Crystal record: MgAl2HfO6 (I-42m)

MgAl2HfO6 was built from SrAl2HfO6 (I-42m; itself made from LaAlO3 by substitution) by replacing Sr by Pb, then replacing Pb by Mg.

Method
PBEsol: plane-wave DFT (VASP), gave the structure
MACE-MPA-0: machine-learned potential, relaxed for itself

Computing times, on virtual CPUs of a shared server
Method | k-points | One run
PBEsol (VASP) | 7×7×7 | 75 s on 1 CPU
MACE-MPA-0 | n/a | under 1 s on 1 CPU
One run is the wall time to compute the 10-atom cell from scratch, at fixed geometry with those k-points, plus any analysis of its bands, orbitals and charges, which differs between methods.

A machine-learned potential finds that this structure, once disturbed, distorts and gains at least 227 meV per atom. In PBEsol, the conduction edge lies off the points of symmetry and was only roughly located, which at times puts the electron mass 10% or more off.

Structure
The crystal is tetragonal (I-42m). Its primitive cell in POSCAR format:
MgAl2HfO6
1.0
-2.5502 2.5502 3.587
2.5502 -2.5502 3.587
2.5502 2.5502 -3.587
O Al Mg Hf
6 2 1 1
Direct
0.5897 0.5897 0.6556
0.9342 0.9342 0.3444
0.0658 0.4103 0
0.4103 0.0658 0
0.5 0 0.5
0 0.5 0.5
0.75 0.25 0.5
0.25 0.75 0.5
0.5 0.5 0
0 0 0

Hf has 4 O at 2.11 Å; Mg has 8 O at 2.25 to 2.55 Å; Al has 6 O at 1.79 to 1.89 Å.

Properties
Property | Method and value
Band gap (eV) | PBEsol gives 2.94
Formation energy (eV/atom) | PBEsol gives −2.975, MACE-MPA-0 gives −2.997
Volume per atom (Å³) | PBEsol gives 9.33, MACE-MPA-0 gives 9.65
Harmonic-mean electron mass (m_e) | PBEsol gives 0.685
Harmonic-mean hole mass (m_e) | PBEsol gives 1.07

In PBEsol the gap is nearly direct; the valence edge is mainly O p; the conduction edge is mainly Hf d.

Stability
At 0 K, MACE-MPA-0 finds it unstable, with imaginary vibration at the zone centre (down to 299i cm⁻¹).